Relaxed structures: Mg2TiSiN4

In Mg2TiSiN4, one N atom in 16 (site 1 of 3) was replaced by O, P or As. All runs used one cell of 32 atoms, in which the atoms and the lattice relaxed.

O substituting for N (site 1 of 3) in Mg2TiSiN4 (Pmn21), 1 in 16, spin-polarized, relaxed in HSE06:
32
Lattice="0 5.6778 5.0736 0 -5.6503 5.0425 6.4014 -0.0138 -5.058" pbc="T T T"
Mg 4.805 0.956 -2.534
N 3.194 -1.996 -0.729
N 4.916 1.115 -0.417
Mg 1.602 -0.968 0.015
Mg 4.794 -0.948 0.004
Ti 3.19 1.957 0.037
N 0 1.917 1.789
N 3.199 -3.51 1.9
N 3.202 2.154 1.915
N 1.673 -1.086 2.128
N 4.631 -1.046 2.101
N 4.728 4.578 2.144
Mg 1.596 0.97 2.524
Mg 4.783 0.967 2.523
Ti 0 -1.957 2.607
Si 3.187 -1.888 2.575
Si 3.214 3.776 2.59
N 3.208 -1.982 4.329
N 0 -2.131 4.498
N 1.503 -4.594 4.615
N 1.485 1.129 4.641
N 4.899 1.07 4.63
O 0 3.536 4.563
Si 0 -3.785 5.121
Mg 4.8 -0.955 5.073
Mg 1.608 -0.934 5.062
Si 0 1.897 5.144
Ti 3.212 1.971 5.095
N 0 2.022 6.872
N 1.771 -1.032 7.159
Ti 0 -1.902 7.499
Mg 1.618 0.98 7.581

O substituting for N (site 1 of 3) in Mg2TiSiN4 (Pmn21), 1 in 16, spin-polarized, relaxed in PBEsol:
32
Lattice="0 5.6885 5.0548 0 -5.6548 5.0172 6.4309 -0.0168 -5.036" pbc="T T T"
Mg 4.815 0.947 -2.527
N 3.215 -1.993 -0.712
N 4.941 1.113 -0.418
Mg 1.611 -0.965 0
Mg 4.825 -0.942 0.006
Ti 3.204 1.949 0.032
N 0 1.954 1.803
N 3.213 -3.529 1.904
N 3.218 2.143 1.923
N 1.699 -1.081 2.109
N 4.687 -1.067 2.118
N 4.732 4.59 2.128
Mg 1.616 0.964 2.509
Mg 4.819 0.972 2.509
Ti 0 -1.934 2.585
Si 3.203 -1.901 2.568
Si 3.228 3.771 2.587
N 3.216 -1.976 4.324
N 0 -2.116 4.486
O 0 3.55 4.495
N 1.496 -4.593 4.6
N 1.489 1.13 4.618
N 4.935 1.078 4.619
Mg 1.606 -0.925 5.042
Mg 4.82 -0.949 5.037
Si 0 -3.775 5.082
Si 0 1.895 5.108
Ti 3.227 1.966 5.068
N 0 2.051 6.837
N 1.744 -1.051 7.154
Ti 0 -1.921 7.46
Mg 1.612 0.988 7.545

O substituting for N (site 1 of 3) in Mg2TiSiN4 (Pmn21), 1 in 16, spin-polarized, relaxed in r2SCAN:
32
Lattice="0 5.6834 5.0745 0 -5.6495 5.0363 6.4235 -0.017 -5.0554" pbc="T T T"
Mg 4.818 0.952 -2.532
N 3.213 -1.988 -0.723
N 4.939 1.115 -0.421
Mg 1.607 -0.969 0.004
Mg 4.818 -0.943 0.012
Ti 3.199 1.955 0.037
N 0 1.92 1.789
N 3.209 -3.516 1.91
N 3.215 2.15 1.93
N 1.687 -1.081 2.118
N 4.648 -1.052 2.111
N 4.736 4.586 2.137
Mg 1.605 0.969 2.524
Mg 4.805 0.967 2.52
Ti 0 -1.948 2.599
Si 3.194 -1.89 2.578
Si 3.229 3.776 2.597
N 3.211 -1.971 4.333
N 0 -2.125 4.504
N 1.5 -4.594 4.607
N 1.484 1.132 4.635
N 4.924 1.073 4.626
O 0 3.549 4.554
Si 0 -3.784 5.109
Mg 4.817 -0.952 5.06
Mg 1.606 -0.926 5.067
Si 0 1.902 5.136
Ti 3.225 1.972 5.092
N 0 2.028 6.866
N 1.776 -1.035 7.166
Ti 0 -1.906 7.475
Mg 1.618 0.984 7.575

P substituting for N (site 1 of 3) in Mg2TiSiN4 (Pmn21), 1 in 16, relaxed in HSE06:
32
Lattice="0 5.768 5.0942 0 -5.801 5.1313 6.4089 0.0165 -5.1128" pbc="T T T"
Mg 4.818 1.05 -2.509
N 4.892 1.015 -0.384
Mg 4.812 -1.035 -0.149
Ti 3.239 2.036 0.049
Mg 1.849 -0.797 0.197
N 3.212 2.2 1.941
N 3.197 -3.584 1.96
N 4.66 -1.113 2.011
N 4.69 4.7 2.245
N 1.719 -1.084 2.263
Ti 0 -2.059 2.531
Si 3.231 -1.953 2.627
Mg 4.757 0.92 2.576
Mg 1.59 1.034 2.604
Si 3.178 3.832 2.609
N 0 -2.263 4.448
N 3.239 -2.072 4.372
N 3.17 3.713 4.354
P 0 3.722 4.549
N 1.556 -4.649 4.717
N 1.517 0.999 4.729
N 4.853 1.136 4.699
Mg 1.597 -1.051 4.964
Si 0 -3.886 5.137
Ti 3.17 2.019 5.161
Mg 4.56 -0.813 5.31
Si 0 1.697 5.282
N 0 -3.779 6.884
N 0 1.898 7.014
N 1.749 -1.129 7.123
Ti 0 -1.976 7.388
Mg 1.652 0.903 7.689

P substituting for N (site 1 of 3) in Mg2TiSiN4 (Pmn21), 1 in 16, relaxed in PBEsol:
32
Lattice="0 5.7706 5.0911 0 -5.8055 5.1303 6.4297 0.0174 -5.1107" pbc="T T T"
Mg 4.833 1.058 -2.505
N 4.907 1.016 -0.382
Mg 4.828 -1.039 -0.155
Ti 3.251 2.029 0.045
Mg 1.853 -0.797 0.205
N 3.223 2.198 1.941
N 3.206 -3.59 1.96
N 4.672 -1.109 2.002
N 1.723 -1.081 2.273
N 4.707 4.707 2.254
Ti 0 -2.055 2.525
Si 3.244 -1.952 2.624
Mg 4.77 0.918 2.574
Mg 1.597 1.04 2.606
Si 3.185 3.836 2.604
N 0 -2.266 4.446
N 3.258 -2.074 4.375
N 3.171 3.714 4.355
P 0 3.723 4.534
N 1.561 -4.654 4.716
N 1.523 0.999 4.729
N 4.869 1.134 4.696
Mg 1.602 -1.056 4.955
Si 0 -3.894 5.134
Ti 3.179 2.011 5.156
Mg 4.577 -0.814 5.316
Si 0 1.695 5.283
N 0 -3.785 6.887
N 0 1.897 7.019
N 1.758 -1.127 7.113
Ti 0 -1.972 7.374
Mg 1.66 0.9 7.684

P substituting for N (site 1 of 3) in Mg2TiSiN4 (Pmn21), 1 in 16, relaxed in r2SCAN:
32
Lattice="0 5.7757 5.0963 0 -5.8087 5.1334 6.4291 0.0165 -5.1148" pbc="T T T"
Mg 4.833 1.05 -2.511
N 4.912 1.015 -0.388
Mg 4.829 -1.036 -0.147
Ti 3.249 2.037 0.046
Mg 1.853 -0.797 0.195
N 3.207 -3.59 1.969
N 4.666 -1.11 2.008
N 3.222 2.202 1.95
N 4.701 4.71 2.243
N 1.728 -1.082 2.262
Ti 0 -2.062 2.527
Si 3.24 -1.952 2.627
Mg 4.771 0.92 2.576
Mg 1.596 1.033 2.604
Si 3.189 3.84 2.609
N 3.249 -2.065 4.374
N 3.18 3.727 4.355
N 0 -2.265 4.459
P 0 3.725 4.556
N 1.555 -4.657 4.717
N 1.517 0.998 4.727
N 4.874 1.135 4.698
Mg 1.6 -1.052 4.968
Si 0 -3.892 5.141
Ti 3.18 2.02 5.161
Mg 4.576 -0.814 5.31
Si 0 1.695 5.284
N 0 -3.792 6.89
N 0 1.889 7.017
N 1.763 -1.127 7.122
Ti 0 -1.977 7.394
Mg 1.658 0.904 7.691

As substituting for N (site 1 of 3) in Mg2TiSiN4 (Pmn21), 1 in 16, relaxed in HSE06:
32
Lattice="0 5.7777 5.1096 0 -5.8098 5.1456 6.4165 0.016 -5.1276" pbc="T T T"
Mg 4.828 1.063 -2.505
N 4.897 1.011 -0.381
Mg 4.817 -1.042 -0.183
Ti 3.247 2.043 0.054
Mg 1.902 -0.773 0.239
N 3.218 2.203 1.949
N 3.198 -3.591 1.967
N 4.653 -1.118 1.986
N 1.722 -1.085 2.294
N 4.694 4.709 2.276
Ti 0 -2.071 2.535
Si 3.24 -1.959 2.636
Mg 4.758 0.909 2.59
Mg 1.589 1.047 2.623
Si 3.177 3.835 2.618
N 3.25 -2.078 4.381
N 3.167 3.716 4.363
N 0 -2.277 4.458
As 0 3.775 4.555
N 1.567 -4.651 4.733
N 1.519 0.995 4.746
N 4.849 1.143 4.715
Mg 1.599 -1.058 4.945
Si 0 -3.902 5.147
Ti 3.169 2.027 5.181
Si 0 1.676 5.314
Mg 4.514 -0.789 5.367
N 0 -3.79 6.894
N 0 1.886 7.044
N 1.764 -1.134 7.114
Ti 0 -1.973 7.347
Mg 1.658 0.893 7.718

As substituting for N (site 1 of 3) in Mg2TiSiN4 (Pmn21), 1 in 16, relaxed in PBEsol:
32
Lattice="0 5.7787 5.1087 0 -5.8108 5.1448 6.4372 0.0161 -5.1268" pbc="T T T"
Mg 4.842 1.07 -2.501
N 4.913 1.013 -0.38
Mg 4.833 -1.046 -0.191
Ti 3.259 2.035 0.052
Mg 1.91 -0.773 0.251
N 3.23 2.199 1.95
N 3.207 -3.596 1.968
N 4.664 -1.114 1.975
N 1.726 -1.081 2.307
N 4.711 4.714 2.289
Ti 0 -2.065 2.531
Si 3.254 -1.957 2.633
Mg 4.772 0.906 2.589
Mg 1.595 1.054 2.626
Si 3.183 3.837 2.615
N 3.272 -2.078 4.384
N 3.166 3.716 4.366
N 0 -2.279 4.458
As 0 3.782 4.539
N 1.572 -4.655 4.732
N 1.525 0.997 4.747
N 4.865 1.14 4.714
Mg 1.605 -1.062 4.936
Si 0 -3.909 5.145
Ti 3.178 2.019 5.178
Si 0 1.677 5.315
Mg 4.527 -0.789 5.378
N 0 -3.796 6.897
N 1.773 -1.13 7.102
N 0 1.886 7.05
Ti 0 -1.968 7.333
Mg 1.666 0.89 7.716

As substituting for N (site 1 of 3) in Mg2TiSiN4 (Pmn21), 1 in 16, relaxed in r2SCAN:
32
Lattice="0 5.7855 5.1113 0 -5.8171 5.1468 6.4371 0.0158 -5.1291" pbc="T T T"
Mg 4.842 1.062 -2.507
N 4.918 1.011 -0.386
Mg 4.834 -1.043 -0.18
Ti 3.258 2.045 0.051
Mg 1.905 -0.774 0.236
N 3.208 -3.596 1.976
N 4.66 -1.114 1.983
N 3.229 2.205 1.958
N 1.731 -1.082 2.292
N 4.706 4.719 2.274
Ti 0 -2.073 2.531
Si 3.249 -1.958 2.635
Mg 4.772 0.91 2.59
Mg 1.595 1.046 2.622
Si 3.188 3.843 2.617
N 3.26 -2.071 4.382
N 3.177 3.731 4.365
N 0 -2.278 4.47
As 0 3.778 4.561
N 1.566 -4.66 4.732
N 1.519 0.995 4.743
N 4.871 1.141 4.715
Mg 1.603 -1.059 4.949
Si 0 -3.907 5.151
Ti 3.179 2.029 5.18
Si 0 1.674 5.315
Mg 4.532 -0.79 5.365
N 0 -3.804 6.9
N 0 1.878 7.046
N 1.777 -1.13 7.112
Ti 0 -1.974 7.353
Mg 1.665 0.894 7.719
